Computed properties of Y2AsBi (P4/nmm)

Y2AsBi was derived from Y2NBi (P4/nmm) by replacing N by As.

Our DFT code relaxed the cell in r2SCAN, with our DFT code's soft PAW datasets, plane waves to 500 eV, Gaussian smearing of 0.1 eV. A copy was also relaxed with the hybrid HSE06 (our DFT code), PBEsol (our DFT code) and the machine-learned potential PET-MAD-S 1.6.

Computing times, on virtual CPUs of a shared AMD EPYC server
Method | k-points | One run
r2SCAN (our DFT code) | 8×8×4 | 94 s on 1 CPU
r2SCAN (VASP) | 8×8×4 | not given
PBEsol (our DFT code) | 8×8×4 | 44 s on 1 CPU
rMS-RPBEl (VASP) | 8×8×4 | not given
r2SCAN+SOC (our DFT code) | 8×8×4 | 1.8 min on 2 CPUs
HSE06 (our DFT code) | 7×7×3 | 78 s on 6 CPUs
HISS (our DFT code) | 7×7×3 | 68 s on 6 CPUs
PET-MAD-S 1.6 | n/a | under 1 s on 1 CPU
One run is the wall time to compute the 8-atom cell from scratch, at fixed geometry with those k-points, plus any analysis of its bands, orbitals and charges, which differs between methods.

A machine-learned potential finds that this structure, once disturbed, distorts and gains at least 203 meV per atom. HSE06 tends to make a metal's bands too wide and its moments too large, so a GGA is often nearer to measurement. The density of states is a broadened average over interpolated bands, and can be 20% or more from the value at the Fermi level itself.

Property | r2SCAN | HSE06 | PBEsol | PET-MAD-S 1.6
Formation energy (eV/atom) | −1.012 | −1.004 | −0.807 | −1.009
Volume per atom (Å³) | 32.23 | 31.96 | 30.60 | 32.19
Density of states at E_F (states/eV per atom) | 0.19 | 0.12 | 0.25 | n/a
Highest phonon at Γ (cm⁻¹) | 258 | 255 | 260 | 261

It has no band gap in r2SCAN, and the states at the Fermi level are mainly Y d and Bi p. It has none in HSE06 or HISS either.

At 0 K, r2SCAN finds it unstable, with imaginary vibration at the zone centre (down to 46i cm⁻¹).

The crystal is tetragonal (P4/nmm). Its primitive cell in extended XYZ format, in Å:
8
Lattice="0 -3.5646 3.5646 0 3.5646 3.5646 -10.1456 0 0" pbc="T T T"
As -1.101 -1.782 1.782
As -9.044 1.782 1.782
Y 0 0 0
Y 0 0 3.565
Y -3.842 -1.782 1.782
Y -6.304 1.782 1.782
Bi -6.922 -1.782 1.782
Bi -3.223 1.782 1.782